NaLiBa2Ca4N2 (Amm2)

NaLiBa2Ca4N2 was derived from NaLiBa6N2 (P-6m2; itself made from NaBa3N by substitution) by replacing 66.7% of the Ba by Ca in an ordered pattern.

PBEsol: plane-wave DFT (VASP), gave the structure
PET-OMAD-S: machine-learned potential, relaxed for itself
r2SCAN: meta-GGA DFT (VASP), at the PBEsol geometry

Computing times, on virtual CPUs of a shared server
Method | k-points | One run
PBEsol (VASP) | 4×4×5 | 4 min on 2 CPUs
r2SCAN (VASP) | 4×4×5 | 12 min on 2 CPUs
PET-OMAD-S | n/a | under 1 s on 1 CPU
One run is the wall time to compute the 10-atom cell from scratch, at fixed geometry with those k-points, plus any analysis of its bands, orbitals and charges, which differs between methods.

The density of states is a broadened average over interpolated bands, and can be 20% or more from the value at the Fermi level itself.

{"space_group": "Amm2 (No. 38)", "abc_angstrom": [6.376, 7.352, 13.842], "angles": [90, 90, 90], "sites": [["Li", "2b", 0.5, 0, 0.3371], ["N", "4c", 0.2494, 0, 0.667], ["Na", "2a", 0, 0, 0.9957], ["Ca", "4e", 0.5, 0.2889, 0.1115], ["Ca", "4d", 0, 0.2881, 0.2228], ["Ba", "2b", 0.5, 0, 0.8312], ["Ba", "2a", 0, 0, 0.5002]]}

Property | Method and value
Formation energy (eV/atom) | PBEsol gives −0.416, PET-OMAD-S gives −0.427
Volume per atom (Å³) | PBEsol gives 32.45, PET-OMAD-S gives 32.36
Density of states within 0.4 eV of E_F (states/eV per atom) | PBEsol gives 0.68, r2SCAN gives 0.62

It has no band gap in PBEsol.

At 0 K, PET-OMAD-S finds almost no stiffness against one strain. Its PBEsol energy of mixing from NaLiBa6N2 and NaLiCa6N2 in the P-6m2 structure is +12 meV/atom.